Relaxed structures: Mo4S3Se2Te3

The amount of I in Mo4S3Se2Te3 was varied, by putting it in place of one Te atom (site 1 of 3) in cells of 48 and 24 atoms. In each cell the atoms and the lattice relaxed.

I substituting for Te (site 1 of 3) in Mo4S3Se2Te3 (Cm), 8.33% I, relaxed in PBE+D3(BJ):
48
Lattice="-1.3087 6.6228 5.5182 1.3131 6.6217 -5.5158 -12.2531 -1.6606 -5.0048" pbc="T T T"
Mo -8.219 4.963 -8.042
S -10.097 1.656 -6.513
S -10.079 4.964 -6.512
S -10.094 8.273 -6.512
I -6.682 4.961 -5.734
Te -6.747 8.296 -5.739
Mo -8.875 3.298 -5.257
Mo -2.141 4.964 -5.259
Mo -8.875 6.629 -5.257
Mo -8.881 9.937 -5.26
S -3.778 3.311 -4.685
S -3.776 6.621 -4.686
Te -0.471 6.621 -3.902
Se -10.979 -0.016 -3.821
Se -10.974 3.297 -3.833
Se -10.971 6.631 -3.832
Se -10.976 9.944 -3.818
S -7.879 -0.006 -3.095
S -7.886 3.296 -3.077
S -7.885 6.63 -3.077
S -7.875 9.932 -3.092
Mo -9.539 1.641 -2.519
Mo -2.788 3.31 -2.516
Mo -9.539 4.963 -2.534
Mo -2.788 6.619 -2.515
Mo -9.537 8.287 -2.517
Mo -2.784 9.929 -2.514
Te -4.894 1.649 -2.047
Te -4.887 4.964 -2.044
Te -4.891 8.278 -2.043
Te -4.882 11.587 -2.049
Se -1.408 1.654 -1.208
Se -1.405 4.964 -1.208
Se -1.405 8.272 -1.207
Se -1.402 11.585 -1.207
S -11.41 4.964 -1.015
Te -8.065 4.963 -0.233
Te -8.058 8.252 -0.22
Mo -3.455 1.655 0.258
Mo -3.45 4.966 0.259
Mo -10.194 6.612 0.255
Mo -3.451 8.28 0.259
S -5.086 3.311 0.832
S -5.082 6.623 0.832
Te -1.779 3.309 1.615
Te -1.777 6.622 1.615
Te -1.778 9.934 1.616
Mo -4.095 6.621 3.003

I substituting for Te (site 1 of 3) in Mo4S3Se2Te3 (Cm), 16.7% I, relaxed in PBE+D3(BJ):
24
Lattice="-1.3147 3.3096 5.5243 1.3153 3.31 -5.5243 -12.286 -1.6559 -5.0099" pbc="T T T"
Mo -8.263 1.655 -8.067
S -10.11 1.654 -6.527
I -6.69 1.654 -5.711
Mo -8.913 -0.015 -5.259
Mo -8.912 3.322 -5.259
S -3.78 3.31 -4.692
Te -0.475 3.309 -3.904
Se -11.006 -0.012 -3.841
Se -11.006 3.319 -3.84
S -7.915 -0.007 -3.092
S -7.916 3.314 -3.091
Mo -9.571 1.653 -2.53
Mo -2.794 3.308 -2.52
Te -4.895 4.965 -2.053
Te -4.897 1.655 -2.048
Se -1.412 1.655 -1.209
Se -1.414 4.965 -1.21
S -11.442 1.653 -1.005
Te -8.1 1.653 -0.228
Mo -3.46 1.654 0.256
Mo -3.46 4.965 0.256
S -5.094 3.31 0.832
Te -1.791 3.31 1.618
Mo -4.109 3.312 3.004
